Trigonal Ga2AlB2P5 from first principles

The starting structure is that of GaP (F-43m), with 2/5 of the Ga replaced by B and 1/5 of the Ga replaced by Al in one ordered arrangement.

The geometry is from PBE (Quantum ESPRESSO, 50 Ry cutoff) under symmetry constraints. Single-point runs followed with the hybrid HSE06 (VASP) and r2SCAN (VASP). Values from the machine-learned potential PET-OMat-S follow a separate relaxation.

Computing times, on virtual CPUs of a shared server
Method | k-points | One run
PBE (Quantum ESPRESSO) | 7×7×7 | 2.6 min on 8 CPUs
r2SCAN (VASP) | 7×7×7 | not given
HSE06 (VASP) | 4×4×4 | not given
PET-OMat-S | n/a | under 1 s on 1 CPU
One run is the wall time to compute the 10-atom cell from scratch, at fixed geometry with those k-points, plus any analysis of its bands, orbitals and charges, which differs between methods.

The formation energy's elemental references include orthorhombic P.

The crystal is trigonal (R3m). Its primitive cell in fractional coordinates:
a, b, c = 3.623, 3.623, 15.17 Å; α, β, γ = 90°, 96.86°, 120°
B 0.993 0.9965 0.9894
B 0.212 0.606 0.818
Al 0.4126 0.2063 0.6189
P 0.0802 0.0401 0.1203
P 0.8922 0.4461 0.3383
P 0.7045 0.8522 0.5567
P 0.5185 0.2592 0.7777
P 0.299 0.6495 0.9485
Ga 0.788 0.394 0.182
Ga 0.6 0.8 0.4

Al has 4 P at 2.29 to 2.39 Å; Ga has 4 P at 2.29 to 2.36 Å; B has 4 P at 1.96 to 2.18 Å.

At 0 K, PET-OMat-S finds no imaginary vibration in a supercell of 40 atoms.

Property | Method and value
Band gap (eV) | PBE gives 0.73, HSE06 gives 1.47, r2SCAN gives 0.95
Formation energy (eV/atom) | PBE gives −0.221, PET-OMat-S gives −0.222
Volume per atom (Å³) | PBE gives 17.08, PET-OMat-S gives 17.04
Bulk modulus (GPa) | PET-OMat-S gives 99

In PBE the gap is nearly direct; the valence edge is mainly P p.